SrAl2PbO6 (P4/mmm)

This crystal was derived from SrAl2ZrO6 (P4/mmm; itself made from LaAlO3 by substitution) by replacing Zr by Hf, then replacing Hf by Pb.

How was it computed?
Structure relaxed by PBEsol in the program VASP. Relaxed separately: the machine-learned potential MACE-MPA-0.

Computing times, on virtual CPUs of a shared server
Method | k-points | One run
PBEsol (VASP) | 8×8×4 | 2.5 min on 1 CPU
SCAN (VASP) | 8×8×4 | 6.1 min on 1 CPU
MACE-MPA-0 | n/a | under 1 s on 1 CPU
One run is the wall time to compute the 10-atom cell from scratch, at fixed geometry with those k-points, plus any analysis of its bands, orbitals and charges, which differs between methods.

A machine-learned potential finds that this structure, once disturbed, distorts and gains at least 77 meV per atom. The density of states is a broadened average over interpolated bands, and can be 20% or more from the value at the Fermi level itself.

Where are the atoms?
The crystal is tetragonal (P4/mmm). Its primitive cell in POSCAR format:
SrAl2PbO6
1.0
3.7814 0 0
0 3.7814 0
0 0 7.5052
O Al Sr Pb
6 2 1 1
Direct
0.5 0 0.7581
0 0.5 0.7581
0 0 0
0.5 0 0.2419
0 0.5 0.2419
0 0 0.5
0 0 0.7502
0 0 0.2498
0.5 0.5 0.5
0.5 0.5 0

What is known of its stability?
At 0 K, MACE-MPA-0 finds it unstable, with imaginary vibration at the zone centre (down to 70i cm⁻¹).

What does the calculation predict?
Formation energy (eV/atom): PBEsol gives −2.325, MACE-MPA-0 gives −2.373
Volume per atom (Å³): PBEsol gives 10.73, MACE-MPA-0 gives 11.34
Bulk modulus (GPa): MACE-MPA-0 gives 129
Density of states at E_F (states/eV per atom): PBEsol gives 0.57

It has no band gap in PBEsol, and the states at the Fermi level are mainly O p.